Relaxed structures: PdSe

One point defect at a time was put into PdSe: Se vacancy; Pd-on-Se antisite. The perfect cell has 30 atoms. Its lattice was held, and the atoms relaxed.

PdSe (R3m), relaxed in r2SCAN (VASP):
{"group": "R3m", "cell": {"a": 10.725, "c": 3.477}, "sites": [["Pd", "9b", 0.1731, 0.0866, 0.9992], ["Se", "9b", 0.1072, 0.5536, 0.1811]]}

PdSe (R3m), relaxed in PBEsol (VASP):
{"group": "R3m", "cell": {"a": 10.615, "c": 3.434}, "sites": [["Pd", "9b", 0.1739, 0.0869, 0], ["Se", "9b", 0.1062, 0.5531, 0.1803]]}

A neutral Se vacancy in PdSe (R3m), 30-atom cell, relaxed in r2SCAN (VASP):
29
Lattice="0 -6.1921 -5.7946 5.3625 -3.0961 5.7946 -5.3625 -3.0961 5.7946" pbc="T T T"
Pd -1.363 -5.405 -2.283
Pd 0.026 -7.83 -2.244
Pd 1.431 -5.396 -2.244
Se -1.858 -7.206 -0.552
Se -0.051 -4.076 -0.552
Se 1.807 -7.235 -0.371
Pd -3.987 -8.506 0.011
Pd 3.947 -8.471 -0.024
Pd 0.01 -1.583 0.011
Pd -0.07 -7.813 1.194
Pd -1.389 -5.39 1.157
Pd 1.369 -5.321 1.194
Se -1.782 -7.262 2.955
Se 0.036 -4.114 2.955
Se 0.081 -10.27 4.089
Se 3.572 -4.223 4.089
Se -3.545 -4.146 4.054
Pd 0.056 -7.831 4.486
Pd 1.448 -5.421 4.486
Pd -1.339 -5.419 4.613
Se 1.817 -7.241 6.239
Se -1.873 -7.156 6.494
Se -0.102 -4.089 6.494
Se -0.05 -10.298 7.609
Se 3.531 -4.096 7.609
Se -3.562 -4.136 7.668
Pd 0.021 -7.794 8.022
Pd 1.398 -5.41 8.022
Pd -1.408 -5.379 8.198

A neutral Se vacancy in PdSe (R3m), 30-atom cell, relaxed in PBEsol (VASP):
29
Lattice="0 -6.1288 -5.724 5.3077 -3.0644 5.724 -5.3077 -3.0644 5.724" pbc="T T T"
Pd 0.021 -7.746 -2.211
Pd -1.371 -5.337 -2.225
Pd 1.411 -5.338 -2.211
Se -1.838 -7.157 -0.528
Se -0.029 -4.023 -0.528
Se 1.785 -7.159 -0.361
Pd 3.903 -8.382 -0.06
Pd -3.94 -8.418 0.028
Pd 0.013 -1.571 0.028
Pd -1.396 -5.323 1.139
Pd -0.065 -7.73 1.221
Pd 1.354 -5.272 1.221
Se -1.805 -7.169 2.919
Se -0.002 -4.045 2.919
Se 0.111 -10.162 4.022
Se 3.549 -4.208 4.022
Se -3.503 -4.107 4.005
Pd 0.059 -7.75 4.396
Pd 1.434 -5.369 4.396
Pd -1.339 -5.355 4.57
Se 1.804 -7.17 6.139
Se -1.85 -7.102 6.403
Se -0.082 -4.04 6.403
Se -0.068 -10.197 7.515
Se 3.489 -4.036 7.515
Se -3.51 -4.102 7.578
Pd 0.038 -7.731 7.911
Pd 1.406 -5.361 7.911
Pd -1.384 -5.329 8.104

A neutral Pd-on-Se antisite in PdSe (R3m), 30-atom cell, relaxed in r2SCAN (VASP):
30
Lattice="0 -6.1921 -5.7946 5.3625 -3.0961 5.7946 -5.3625 -3.0961 5.7946" pbc="T T T"
Pd 0.035 -7.864 -2.249
Pd -1.275 -5.456 -2.236
Pd 1.466 -5.386 -2.249
Se -1.91 -7.198 -0.535
Se -0.084 -4.035 -0.535
Se 1.797 -7.23 -0.412
Pd -4.02 -8.492 0.036
Pd 3.907 -8.448 0.04
Pd -0.018 -1.561 0.036
Pd -0.12 -7.82 1.081
Pd 1.35 -5.274 1.081
Pd -1.397 -5.386 1.2
Pd 1.967 -7.328 2.626
Se -1.742 -7.308 2.953
Se 0.095 -4.126 2.953
Se 0.03 -10.275 4.113
Se 3.551 -4.177 4.113
Se -3.555 -4.139 4.089
Pd 0.054 -7.819 4.568
Pd -1.359 -5.408 4.585
Pd 1.436 -5.425 4.568
Se 1.819 -7.242 6.331
Se -1.846 -7.17 6.454
Se -0.076 -4.104 6.454
Se -0.046 -10.287 7.648
Se 3.524 -4.105 7.648
Se -3.565 -4.134 7.661
Pd 0.007 -7.788 8.067
Pd 1.386 -5.401 8.067
Pd -1.409 -5.379 8.168

A neutral Pd-on-Se antisite in PdSe (R3m), 30-atom cell, relaxed in PBEsol (VASP):
30
Lattice="0 -6.1288 -5.724 5.3077 -3.0644 5.724 -5.3077 -3.0644 5.724" pbc="T T T"
Pd 0.026 -7.791 -2.192
Pd -1.267 -5.397 -2.176
Pd 1.453 -5.32 -2.192
Se -1.926 -7.124 -0.513
Se -0.101 -3.963 -0.513
Se 1.78 -7.157 -0.397
Pd -3.986 -8.4 0.062
Pd 3.852 -8.352 0.062
Pd -0.026 -1.541 0.062
Pd -0.137 -7.756 1.05
Pd 1.341 -5.196 1.05
Pd -1.395 -5.324 1.205
Pd 1.998 -7.282 2.493
Se -1.737 -7.242 2.911
Se 0.096 -4.068 2.911
Se 0.025 -10.174 4.061
Se -3.513 -4.1 4.051
Se 3.516 -4.128 4.061
Pd 0.084 -7.749 4.474
Pd -1.346 -5.352 4.517
Pd 1.445 -5.391 4.474
Se 1.809 -7.173 6.242
Se -1.811 -7.105 6.351
Se -0.06 -4.072 6.351
Se -0.056 -10.172 7.578
Se -3.527 -4.093 7.588
Se 3.473 -4.058 7.578
Pd 0.013 -7.713 7.971
Pd 1.379 -5.348 7.971
Pd -1.4 -5.321 8.062
